Relaxed structures: NbIr

The amount of Al in NbIr was varied, by putting it in place of one Nb atom in cells of 32, 16 and 8 atoms. In each cell the atoms and the lattice relaxed.

NbIr (P4/mmm), relaxed in LDA (Quantum ESPRESSO):
{"group": "P4/mmm", "cell": {"a": 2.824, "c": 3.835}, "sites": [["Ir", "1d", 0.5, 0.5, 0.5], ["Nb", "1a", 0, 0, 0]]}

Al substituting for Nb in NbIr (P4/mmm), 6.25% Al, relaxed in r2SCAN (our DFT code):
{"group": "I4/mmm", "cell": {"a": 8.112, "c": 15.318}, "sites": [["Al", "2a", 0, 0, 0], ["Ir", "16n", 0, 0.2478, 0.1213], ["Ir", "16n", 0, 0.2492, 0.3749], ["Nb", "2b", 0, 0, 0.5], ["Nb", "4c", 0, 0.5, 0], ["Nb", "4d", 0, 0.5, 0.25], ["Nb", "4e", 0, 0, 0.2489], ["Nb", "8f", 0.25, 0.25, 0.25], ["Nb", "8h", 0.2468, 0.2468, 0.5]]}

Al substituting for Nb in NbIr (P4/mmm), 6.25% Al, relaxed in PBEsol (our DFT code):
{"group": "I4/mmm", "cell": {"a": 8.04, "c": 15.325}, "sites": [["Al", "2a", 0, 0, 0], ["Ir", "16n", 0, 0.2483, 0.1225], ["Ir", "16n", 0, 0.2494, 0.3751], ["Nb", "2b", 0, 0, 0.5], ["Nb", "4c", 0, 0.5, 0], ["Nb", "4d", 0, 0.5, 0.25], ["Nb", "4e", 0, 0, 0.2495], ["Nb", "8f", 0.25, 0.25, 0.25], ["Nb", "8h", 0.2475, 0.2475, 0.5]]}

Al substituting for Nb in NbIr (P4/mmm), 6.25% Al, relaxed in r2SCAN+SOC (our DFT code):
{"group": "I4/mmm", "cell": {"a": 8.105, "c": 15.345}, "sites": [["Al", "2a", 0, 0, 0], ["Ir", "16n", 0, 0.2478, 0.1214], ["Ir", "16n", 0, 0.2494, 0.3749], ["Nb", "2b", 0, 0, 0.5], ["Nb", "4c", 0, 0.5, 0], ["Nb", "4d", 0, 0.5, 0.25], ["Nb", "4e", 0, 0, 0.2491], ["Nb", "8f", 0.25, 0.25, 0.25], ["Nb", "8h", 0.247, 0.247, 0.5]]}

Al substituting for Nb in NbIr (P4/mmm), 6.25% Al, relaxed in HSE06 (our DFT code):
{"group": "I4/mmm", "cell": {"a": 8.091, "c": 15.208}, "sites": [["Al", "2a", 0, 0, 0], ["Ir", "16n", 0, 0.2478, 0.1197], ["Ir", "16n", 0, 0.2489, 0.3747], ["Nb", "2b", 0, 0, 0.5], ["Nb", "4c", 0, 0.5, 0], ["Nb", "4d", 0, 0.5, 0.25], ["Nb", "4e", 0, 0, 0.2482], ["Nb", "8f", 0.25, 0.25, 0.25], ["Nb", "8h", 0.2455, 0.2455, 0.5]]}

Al substituting for Nb in NbIr (P4/mmm), 12.5% Al, relaxed in r2SCAN (our DFT code):
{"group": "I4/mmm", "cell": {"a": 8.313, "c": 7.242}, "sites": [["Al", "2a", 0, 0, 0], ["Ir", "16n", 0, 0.2443, 0.2243], ["Nb", "2b", 0, 0, 0.5], ["Nb", "4c", 0, 0.5, 0], ["Nb", "8h", 0.2275, 0.2275, 0.5]]}

Al substituting for Nb in NbIr (P4/mmm), 12.5% Al, relaxed in PBEsol (our DFT code):
{"group": "I4/mmm", "cell": {"a": 8.16, "c": 7.391}, "sites": [["Al", "2a", 0, 0, 0], ["Ir", "16n", 0, 0.2461, 0.2336], ["Nb", "2b", 0, 0, 0.5], ["Nb", "4c", 0, 0.5, 0], ["Nb", "8h", 0.2341, 0.2341, 0.5]]}

Al substituting for Nb in NbIr (P4/mmm), 12.5% Al, relaxed in r2SCAN+SOC (our DFT code):
{"group": "I4/mmm", "cell": {"a": 8.304, "c": 7.258}, "sites": [["Al", "2a", 0, 0, 0], ["Ir", "16n", 0, 0.2443, 0.2247], ["Nb", "2b", 0, 0, 0.5], ["Nb", "4c", 0, 0.5, 0], ["Nb", "8h", 0.228, 0.228, 0.5]]}

Al substituting for Nb in NbIr (P4/mmm), 12.5% Al, relaxed in HSE06 (our DFT code):
{"group": "I4/mmm", "cell": {"a": 8.272, "c": 7.213}, "sites": [["Al", "2a", 0, 0, 0], ["Ir", "16n", 0, 0.2447, 0.2239], ["Nb", "2b", 0, 0, 0.5], ["Nb", "4c", 0, 0.5, 0], ["Nb", "8h", 0.2268, 0.2268, 0.5]]}

Al substituting for Nb in NbIr (P4/mmm), 25% Al, relaxed in r2SCAN (our DFT code):
{"group": "I4/mmm", "cell": {"a": 5.748, "c": 7.502}, "sites": [["Al", "2a", 0, 0, 0], ["Ir", "8f", 0.25, 0.25, 0.25], ["Nb", "2b", 0, 0, 0.5], ["Nb", "4c", 0, 0.5, 0]]}

Al substituting for Nb in NbIr (P4/mmm), 25% Al, relaxed in PBEsol (our DFT code):
{"group": "I4/mmm", "cell": {"a": 5.709, "c": 7.487}, "sites": [["Al", "2a", 0, 0, 0], ["Ir", "8f", 0.25, 0.25, 0.25], ["Nb", "2b", 0, 0, 0.5], ["Nb", "4c", 0, 0.5, 0]]}

Al substituting for Nb in NbIr (P4/mmm), 25% Al, relaxed in LDA (Quantum ESPRESSO):
{"group": "I4/mmm", "cell": {"a": 5.671, "c": 7.448}, "sites": [["Al", "2a", 0, 0, 0], ["Ir", "8f", 0.25, 0.25, 0.25], ["Nb", "2b", 0, 0, 0.5], ["Nb", "4c", 0, 0.5, 0]]}

Al substituting for Nb in NbIr (P4/mmm), 25% Al, relaxed in r2SCAN+SOC (our DFT code):
{"group": "I4/mmm", "cell": {"a": 5.743, "c": 7.513}, "sites": [["Al", "2a", 0, 0, 0], ["Ir", "8f", 0.25, 0.25, 0.25], ["Nb", "2b", 0, 0, 0.5], ["Nb", "4c", 0, 0.5, 0]]}

Al substituting for Nb in NbIr (P4/mmm), 25% Al, relaxed in HSE06 (our DFT code):
{"group": "I4/mmm", "cell": {"a": 5.725, "c": 7.468}, "sites": [["Al", "2a", 0, 0, 0], ["Ir", "8f", 0.25, 0.25, 0.25], ["Nb", "2b", 0, 0, 0.5], ["Nb", "4c", 0, 0.5, 0]]}
